Relaxed structures: ZnSe

In ZnSe, one Zn atom in 18 was replaced by Mn, Pd or Pt. All runs used one cell of 36 atoms, in which the atoms and the lattice relaxed.

Mn substituting for Zn in ZnSe (P63mc), 1 in 18, spin-polarized, relaxed in r2SCAN:
{"group": "R3m", "cell": {"a": 12.024, "c": 19.753}, "sites": [["Mn", "3a", 0, 0, 0.4426], ["Se", "3a", 0, 0, 0.3149], ["Se", "3a", 0, 0, 0.6511], ["Se", "3a", 0, 0, 0.9846], ["Se", "9b", 0.1059, 0.553, 0.1526], ["Se", "9b", 0.1107, 0.5553, 0.8172], ["Se", "9b", 0.111, 0.222, 0.8181], ["Se", "18c", 0.0006, 0.3338, 0.9848], ["Zn", "3a", 0, 0, 0.1093], ["Zn", "3a", 0, 0, 0.7758], ["Zn", "9b", 0.1099, 0.555, 0.2769], ["Zn", "9b", 0.1103, 0.5552, 0.9416], ["Zn", "9b", 0.1111, 0.2222, 0.9427], ["Zn", "18c", 0.0004, 0.3344, 0.4426]]}

Mn substituting for Zn in ZnSe (P63mc), 1 in 18, spin-polarized, relaxed in PBEsol:
{"group": "R3m", "cell": {"a": 11.945, "c": 19.626}, "sites": [["Mn", "3a", 0, 0, 0.4425], ["Se", "3a", 0, 0, 0.3162], ["Se", "3a", 0, 0, 0.651], ["Se", "3a", 0, 0, 0.9846], ["Se", "9b", 0.1081, 0.5541, 0.1521], ["Se", "9b", 0.1108, 0.5554, 0.8174], ["Se", "9b", 0.111, 0.222, 0.818], ["Se", "18c", 0.0005, 0.3338, 0.9847], ["Zn", "3a", 0, 0, 0.1093], ["Zn", "3a", 0, 0, 0.7757], ["Zn", "9b", 0.1101, 0.5551, 0.2766], ["Zn", "9b", 0.1107, 0.5553, 0.9418], ["Zn", "9b", 0.1111, 0.2222, 0.9427], ["Zn", "18c", 0.0003, 0.3341, 0.4426]]}

Mn substituting for Zn in ZnSe (P63mc), 1 in 18, spin-polarized, relaxed in r2SCAN+rVV10:
{"group": "R3m", "cell": {"a": 11.965, "c": 19.673}, "sites": [["Mn", "3a", 0, 0, 0.4425], ["Se", "3a", 0, 0, 0.3149], ["Se", "3a", 0, 0, 0.6512], ["Se", "3a", 0, 0, 0.9846], ["Se", "9b", 0.106, 0.553, 0.1527], ["Se", "9b", 0.1107, 0.5553, 0.8173], ["Se", "9b", 0.111, 0.222, 0.8181], ["Se", "18c", 0.0006, 0.3338, 0.9848], ["Zn", "3a", 0, 0, 0.1093], ["Zn", "3a", 0, 0, 0.7757], ["Zn", "9b", 0.11, 0.555, 0.2769], ["Zn", "9b", 0.1103, 0.5551, 0.9415], ["Zn", "9b", 0.1111, 0.2222, 0.9426], ["Zn", "18c", 0.0004, 0.3344, 0.4426]]}

Mn substituting for Zn in ZnSe (P63mc), 1 in 18, spin-polarized, relaxed in HSE06:
{"group": "R3m", "cell": {"a": 12.107, "c": 19.856}, "sites": [["Mn", "3a", 0, 0, 0.4428], ["Se", "3a", 0, 0, 0.3145], ["Se", "3a", 0, 0, 0.6509], ["Se", "3a", 0, 0, 0.9845], ["Se", "9b", 0.1053, 0.5526, 0.1526], ["Se", "9b", 0.1107, 0.5553, 0.8172], ["Se", "9b", 0.111, 0.2219, 0.818], ["Se", "18c", 0.0006, 0.3338, 0.9847], ["Zn", "3a", 0, 0, 0.1094], ["Zn", "3a", 0, 0, 0.7758], ["Zn", "9b", 0.1098, 0.5549, 0.277], ["Zn", "9b", 0.1102, 0.5551, 0.9417], ["Zn", "9b", 0.1111, 0.2222, 0.9428], ["Zn", "18c", 0.0004, 0.3345, 0.4427]]}

Pd substituting for Zn in ZnSe (P63mc), 1 in 18, spin-polarized, relaxed in r2SCAN:
{"group": "R3m", "cell": {"a": 12.034, "c": 19.67}, "sites": [["Pd", "3a", 0, 0, 0.1131], ["Se", "3a", 0, 0, 0.3161], ["Se", "3a", 0, 0, 0.6513], ["Se", "3a", 0, 0, 0.9858], ["Se", "9b", 0.1028, 0.5514, 0.8175], ["Se", "9b", 0.1107, 0.2213, 0.4843], ["Se", "9b", 0.111, 0.2221, 0.8183], ["Se", "18c", 0.0002, 0.333, 0.6511], ["Zn", "3a", 0, 0, 0.4412], ["Zn", "3a", 0, 0, 0.7763], ["Zn", "9b", 0.1097, 0.5549, 0.942], ["Zn", "9b", 0.1109, 0.2219, 0.6092], ["Zn", "9b", 0.111, 0.222, 0.9435], ["Zn", "18c", 0.0018, 0.3338, 0.4426]]}

Pd substituting for Zn in ZnSe (P63mc), 1 in 18, spin-polarized, relaxed in PBEsol:
{"group": "R3m", "cell": {"a": 11.942, "c": 19.589}, "sites": [["Pd", "3a", 0, 0, 0.4445], ["Se", "3a", 0, 0, 0.3181], ["Se", "3a", 0, 0, 0.6502], ["Se", "3a", 0, 0, 0.9847], ["Se", "9b", 0.1066, 0.5533, 0.1513], ["Se", "9b", 0.1107, 0.2215, 0.818], ["Se", "9b", 0.1109, 0.5554, 0.8178], ["Se", "18c", 0.0004, 0.3336, 0.9846], ["Zn", "3a", 0, 0, 0.1094], ["Zn", "3a", 0, 0, 0.7749], ["Zn", "9b", 0.1099, 0.555, 0.2757], ["Zn", "9b", 0.1107, 0.2215, 0.2759], ["Zn", "9b", 0.1111, 0.2222, 0.9428], ["Zn", "18c", 0.0003, 0.3341, 0.4427]]}

Pd substituting for Zn in ZnSe (P63mc), 1 in 18, spin-polarized, relaxed in r2SCAN+rVV10:
{"group": "R3m", "cell": {"a": 11.975, "c": 19.588}, "sites": [["Pd", "3a", 0, 0, 0.1133], ["Se", "3a", 0, 0, 0.316], ["Se", "3a", 0, 0, 0.6514], ["Se", "3a", 0, 0, 0.986], ["Se", "9b", 0.1027, 0.5514, 0.8175], ["Se", "9b", 0.1106, 0.2213, 0.4843], ["Se", "9b", 0.111, 0.222, 0.8184], ["Se", "18c", 0.0002, 0.333, 0.6511], ["Zn", "3a", 0, 0, 0.441], ["Zn", "3a", 0, 0, 0.7763], ["Zn", "9b", 0.1097, 0.5549, 0.9419], ["Zn", "9b", 0.1109, 0.2218, 0.9435], ["Zn", "9b", 0.1109, 0.2219, 0.6091], ["Zn", "18c", 0.0019, 0.3339, 0.4425]]}

Pt substituting for Zn in ZnSe (P63mc), 1 in 18, spin-polarized, relaxed in r2SCAN:
{"group": "R3m", "cell": {"a": 11.959, "c": 19.883}, "sites": [["Pt", "3a", 0, 0, 0.0992], ["Se", "3a", 0, 0, 0.3209], ["Se", "3a", 0, 0, 0.6514], ["Se", "3a", 0, 0, 0.9745], ["Se", "9b", 0.1088, 0.2176, 0.1549], ["Se", "9b", 0.1096, 0.5548, 0.4828], ["Se", "9b", 0.1102, 0.5551, 0.1524], ["Se", "18c", 0.0006, 0.3326, 0.9856], ["Zn", "3a", 0, 0, 0.4446], ["Zn", "3a", 0, 0, 0.7754], ["Zn", "9b", 0.1077, 0.5538, 0.6061], ["Zn", "9b", 0.1103, 0.5552, 0.2765], ["Zn", "9b", 0.1108, 0.2217, 0.2784], ["Zn", "18c", 0.0017, 0.3316, 0.1095]]}

Pt substituting for Zn in ZnSe (P63mc), 1 in 18, spin-polarized, relaxed in PBEsol:
{"group": "R3m", "cell": {"a": 11.891, "c": 19.747}, "sites": [["Pt", "3a", 0, 0, 0.4341], ["Se", "3a", 0, 0, 0.31], ["Se", "3a", 0, 0, 0.6537], ["Se", "3a", 0, 0, 0.9847], ["Se", "9b", 0.1087, 0.2175, 0.4877], ["Se", "9b", 0.1098, 0.5549, 0.8163], ["Se", "9b", 0.1104, 0.5552, 0.4856], ["Se", "18c", 0.0006, 0.3324, 0.3189], ["Zn", "3a", 0, 0, 0.1087], ["Zn", "3a", 0, 0, 0.7775], ["Zn", "9b", 0.1086, 0.5543, 0.9397], ["Zn", "9b", 0.1103, 0.5552, 0.6098], ["Zn", "9b", 0.1111, 0.2222, 0.6114], ["Zn", "18c", 0.0016, 0.3368, 0.1094]]}

Pt substituting for Zn in ZnSe (P63mc), 1 in 18, spin-polarized, relaxed in r2SCAN+rVV10:
{"group": "R3m", "cell": {"a": 11.898, "c": 19.805}, "sites": [["Pt", "3a", 0, 0, 0.0986], ["Se", "3a", 0, 0, 0.3211], ["Se", "3a", 0, 0, 0.6515], ["Se", "3a", 0, 0, 0.974], ["Se", "9b", 0.1086, 0.2172, 0.155], ["Se", "9b", 0.1095, 0.5548, 0.4827], ["Se", "9b", 0.11, 0.555, 0.1525], ["Se", "18c", 0.0007, 0.3325, 0.9858], ["Zn", "3a", 0, 0, 0.4448], ["Zn", "3a", 0, 0, 0.7753], ["Zn", "9b", 0.1073, 0.5537, 0.6059], ["Zn", "9b", 0.1103, 0.5551, 0.2765], ["Zn", "9b", 0.1108, 0.2216, 0.2785], ["Zn", "18c", 0.0018, 0.3372, 0.7761]]}

Pt substituting for Zn in ZnSe (P63mc), 1 in 18, spin-polarized, relaxed in HSE06:
{"group": "R3m", "cell": {"a": 12.038, "c": 19.984}, "sites": [["Pt", "3a", 0, 0, 0.434], ["Se", "3a", 0, 0, 0.3086], ["Se", "3a", 0, 0, 0.6542], ["Se", "3a", 0, 0, 0.9846], ["Se", "9b", 0.1085, 0.217, 0.488], ["Se", "9b", 0.1098, 0.5549, 0.8162], ["Se", "9b", 0.1101, 0.5551, 0.4856], ["Se", "18c", 0.0006, 0.3326, 0.3187], ["Zn", "3a", 0, 0, 0.1087], ["Zn", "3a", 0, 0, 0.7781], ["Zn", "9b", 0.1084, 0.5542, 0.9397], ["Zn", "9b", 0.1104, 0.5552, 0.6098], ["Zn", "9b", 0.1107, 0.2215, 0.6118], ["Zn", "18c", 0.0014, 0.3315, 0.4427]]}
